Relaxed structures: ScNiGa

In ScNiGa, a fraction x of the Ga atoms was replaced by Si. Every composition used one cell of 12 atoms with 4 of these sites, and the atoms and the lattice relaxed.

Sc4Ni4Ga3Si (P2/m), relaxed in PBEsol:
{"group": "P2/m", "cell": {"a": 5.084, "b": 5.02, "c": 6.822, "beta": 90.69}, "sites": [["Ga", "1d", 0.5, 0, 0], ["Ga", "1f", 0, 0.5, 0.5], ["Ga", "1h", 0.5, 0.5, 0.5], ["Ni", "4o", 0.2391, 0.2485, 0.2452], ["Sc", "2m", 0.251, 0, 0.6204], ["Sc", "2n", 0.2461, 0.5, 0.8841], ["Si", "1a", 0, 0, 0]]}

Sc4Ni4Ga3Si (P2/m), relaxed in HSE06:
{"group": "P2/m", "cell": {"a": 5.108, "b": 5.078, "c": 6.877, "beta": 90.77}, "sites": [["Ga", "1d", 0.5, 0, 0], ["Ga", "1f", 0, 0.5, 0.5], ["Ga", "1h", 0.5, 0.5, 0.5], ["Ni", "4o", 0.2375, 0.248, 0.2443], ["Sc", "2m", 0.2505, 0, 0.6213], ["Sc", "2n", 0.2448, 0.5, 0.8837], ["Si", "1a", 0, 0, 0]]}

Sc2Ni2GaSi (C2/m), relaxed in r2SCAN:
{"group": "C2/m", "cell": {"a": 8.433, "b": 5.022, "c": 5.058, "beta": 125.74}, "sites": [["Ga", "2d", 0, 0.5, 0.5], ["Ni", "4e", 0.25, 0.25, 0], ["Sc", "4i", 0.1193, 0, 0.3649], ["Si", "2b", 0, 0.5, 0]]}

Sc2Ni2GaSi (C2/m), relaxed in PBEsol:
{"group": "C2/m", "cell": {"a": 8.392, "b": 4.99, "c": 5.048, "beta": 125.91}, "sites": [["Ga", "2d", 0, 0.5, 0.5], ["Ni", "4e", 0.25, 0.25, 0], ["Sc", "4i", 0.1191, 0, 0.3647], ["Si", "2b", 0, 0.5, 0]]}

Sc2Ni2GaSi (C2/m), relaxed in HSE06:
{"group": "C2/m", "cell": {"a": 8.428, "b": 5.04, "c": 5.075, "beta": 125.82}, "sites": [["Ga", "2d", 0, 0.5, 0.5], ["Ni", "4e", 0.25, 0.25, 0], ["Sc", "4i", 0.1189, 0, 0.364], ["Si", "2b", 0, 0.5, 0]]}

Sc4Ni4GaSi3 (P2/m), relaxed in PBEsol:
{"group": "P2/m", "cell": {"a": 5.002, "b": 4.959, "c": 6.782, "beta": 90.41}, "sites": [["Ga", "1f", 0, 0.5, 0.5], ["Ni", "4o", 0.2581, 0.2488, 0.2454], ["Sc", "2m", 0.2536, 0, 0.6236], ["Sc", "2n", 0.2495, 0.5, 0.8816], ["Si", "1a", 0, 0, 0], ["Si", "1d", 0.5, 0, 0], ["Si", "1h", 0.5, 0.5, 0.5]]}

Sc4Ni4GaSi3 (P2/m), relaxed in HSE06:
{"group": "P2/m", "cell": {"a": 5.026, "b": 5.003, "c": 6.817, "beta": 90.51}, "sites": [["Ga", "1f", 0, 0.5, 0.5], ["Ni", "4o", 0.2583, 0.2482, 0.2449], ["Sc", "2m", 0.2548, 0, 0.6242], ["Sc", "2n", 0.2496, 0.5, 0.8819], ["Si", "1a", 0, 0, 0], ["Si", "1d", 0.5, 0, 0], ["Si", "1h", 0.5, 0.5, 0.5]]}

ScNiSi (Imma), relaxed in r2SCAN:
{"group": "Imma", "cell": {"a": 4.954, "b": 4.974, "c": 6.8}, "sites": [["Ni", "4d", 0.25, 0.25, 0.75], ["Sc", "4e", 0, 0.25, 0.3776], ["Si", "4a", 0, 0, 0]]}

ScNiSi (Imma), relaxed in PBEsol:
{"group": "Imma", "cell": {"a": 4.927, "b": 4.963, "c": 6.761}, "sites": [["Ni", "4d", 0.25, 0.25, 0.75], ["Sc", "4e", 0, 0.25, 0.3776], ["Si", "4a", 0, 0, 0]]}

ScNiSi (Imma), relaxed in HSE06:
{"group": "Imma", "cell": {"a": 4.959, "b": 4.985, "c": 6.795}, "sites": [["Ni", "4d", 0.25, 0.25, 0.75], ["Sc", "4e", 0, 0.25, 0.3776], ["Si", "4a", 0, 0, 0]]}
